Relaxed structures: InGa3Al2Sb6

One point defect at a time was put into InGa3Al2Sb6: Al vacancy (site 1 of 2); Sb vacancy (next to 1 Al and 3 Ga). The perfect cell has 36 atoms. Its lattice was held, and the atoms relaxed.

A neutral Al vacancy (site 1 of 2) in InGa3Al2Sb6 (P3m1), 36-atom cell, spin-polarized, relaxed in PBEsol (VASP):
{"group": "P31m", "cell": {"a": 7.597, "c": 21.496}, "sites": [["Al", "2b", "1/3", "2/3", 0.3255], ["Al", "3c", 0, 0.331, 0.1734], ["Ga", "1a", 0, 0, 0.8402], ["Ga", "2b", "1/3", "2/3", 0.8401], ["Ga", "3c", 0, 0.6656, 0.006], ["Ga", "3c", 0, 0.6775, 0.4871], ["In", "3c", 0, 0.3351, 0.6663], ["Sb", "1a", 0, 0, 0.4339], ["Sb", "1a", 0, 0, 0.965], ["Sb", "2b", "1/3", "2/3", 0.4519], ["Sb", "2b", "1/3", "2/3", 0.9643], ["Sb", "3c", 0, 0.2989, 0.2982], ["Sb", "3c", 0, 0.3338, 0.7985], ["Sb", "3c", 0, 0.6657, 0.1303], ["Sb", "3c", 0, 0.6698, 0.6124]]}

A neutral Sb vacancy (next to 1 Al and 3 Ga) in InGa3Al2Sb6 (P3m1), 36-atom cell, relaxed in PBEsol (VASP):
{"group": "P31m", "cell": {"a": 7.597, "c": 21.496}, "sites": [["Al", "1a", 0, 0, 0.3646], ["Al", "2b", "1/3", "2/3", 0.3321], ["Al", "3c", 0, 0.3255, 0.1731], ["Ga", "1a", 0, 0, 0.8377], ["Ga", "2b", "1/3", "2/3", 0.8381], ["Ga", "3c", 0, 0.6654, 0.005], ["Ga", "3c", 0, 0.7123, 0.4793], ["In", "3c", 0, 0.3311, 0.6625], ["Sb", "1a", 0, 0, 0.9633], ["Sb", "2b", "1/3", "2/3", 0.4553], ["Sb", "2b", "1/3", "2/3", 0.9628], ["Sb", "3c", 0, 0.317, 0.2992], ["Sb", "3c", 0, 0.3347, 0.7956], ["Sb", "3c", 0, 0.6618, 0.1302], ["Sb", "3c", 0, 0.6701, 0.6061]]}
